Crystal record: Ir3CuZn4 (Cmcm)

Ir3CuZn4 was built from Ir3CuZn4 (I4/mmm) by rearranging the Cu and Ir atoms into a pattern of space group Cmcm.

How was it computed?
The geometry is from r2SCAN (VASP, 500 eV cutoff) under symmetry constraints. Values from PBEsol (Quantum ESPRESSO) and the machine-learned potential SevenNet-0 follow a separate relaxation.

Computing times, on virtual CPUs of a shared AMD EPYC server
Method | k-points | One run
r2SCAN (VASP) | 6×6×6 | not given
r2SCAN (GPAW) | 6×6×6 | 14 min on 8 CPUs
PBEsol (Quantum ESPRESSO) | 6×6×6 | not given
SCAN+rVV10 (VASP) | 6×6×6 | not given
SevenNet-0 | n/a | under 1 s on 1 CPU
One run is the wall time to compute the 16-atom cell from scratch, at fixed geometry with those k-points, plus any analysis of its bands, orbitals and charges, which differs between methods.

The density of states is a broadened average over interpolated bands, and can be 20% or more from the value at the Fermi level itself. The k-mesh alone can make changes of about 3% in the density of states, so its trend here is hardly resolved.

Where are the atoms?
The crystal is orthorhombic (Cmcm). Its primitive cell in POSCAR format:
Ir3CuZn4
1.0
4.2539 4.2539 0
4.2461 -4.2461 0
-2.127 -2.127 -5.9315
Cu Ir Zn
2 6 8
Direct
0.4982 0 0.9964
0.2518 0.5 0.5036
0.001 0.5 0.002
0.0023 0 0.0046
0.4981 0.5 0.9962
0.749 0 0.498
0.7477 0.5 0.4954
0.2519 0 0.5038
0.6247 0.25 0.75
0.1253 0.75 0.75
0.875 0.25 0.25
0.375 0.75 0.25
0.1253 0.25 0.75
0.6247 0.75 0.75
0.375 0.25 0.25
0.875 0.75 0.25

What does the calculation predict?
Method | Formation energy (eV/atom) | Volume per atom (Å³) | Bulk modulus (GPa) | Density of states within 0.4 eV of E_F (states/eV per atom)
r2SCAN | −0.221 | 13.39 | n/a | 0.40
PBEsol | −0.163 | 13.13 | n/a | 0.43
SevenNet-0 | −0.173 | 13.92 | 185 | n/a

It has no band gap in r2SCAN, and the states at the Fermi level are mainly Ir d.

What is known of its stability?
At 0 K, SevenNet-0 finds no imaginary vibration at the zone centre.